Computed properties of Cd2MgPb (P63/mmc)

This crystal was derived from Na2MgPb (P63/mmc) by replacing Na by Cd.

Method
GPAW relaxed the cell in PBEsol, with GPAW's PBE PAW data sets, plane waves to 550 eV, Gaussian smearing of 0.1 eV. A copy was also relaxed with the machine-learned potential MACE-MPA-0.

Computing times, on virtual CPUs of a shared server
Method | k-points | One run
PBEsol (GPAW) | 9×9×4 | 3 min on 2 CPUs
MACE-MPA-0 | n/a | under 1 s on 1 CPU
One run is the wall time to compute the 8-atom cell from scratch, at fixed geometry with those k-points, plus any analysis of its bands, orbitals and charges, which differs between methods.

A machine-learned potential finds that this structure, once disturbed, distorts and gains at least 64 meV per atom. The density of states is a broadened average over interpolated bands, and can be 20% or more from the value at the Fermi level itself. The orbitals' densities at the program's own Fermi level add up to more than the PBEsol density of states. Two such values in three are over 10% too low, and some by half. In a related crystal, the density of states at E_F still moved on a denser k-mesh. A review of the runs doubts the density of states, as the k-mesh, or the interpolation on it, may be too coarse.

Properties
Property | PBEsol | MACE-MPA-0
Formation energy (eV/atom) | 0.139 | 0.107
Volume per atom (Å³) | 25.83 | 28.12
Density of states at E_F (states/eV per atom) | 0.33 | n/a

It has no band gap in PBEsol.

Stability
At 0 K, MACE-MPA-0 finds it unstable, with imaginary vibration at the zone centre (down to 73i cm⁻¹). In PBEsol it is unstable against its elements.

Structure
The crystal is hexagonal (P63/mmc). Its primitive cell in fractional coordinates:
a, b, c = 5.167, 5.167, 8.939 Å; α, β, γ = 90°, 90°, 120°
Cd 0.6667 0.3333 0.4141
Cd 0.3333 0.6667 0.5859
Cd 0.3333 0.6667 0.9141
Cd 0.6667 0.3333 0.0859
Mg 0 0 0.75
Mg 0 0 0.25
Pb 0.6667 0.3333 0.75
Pb 0.3333 0.6667 0.25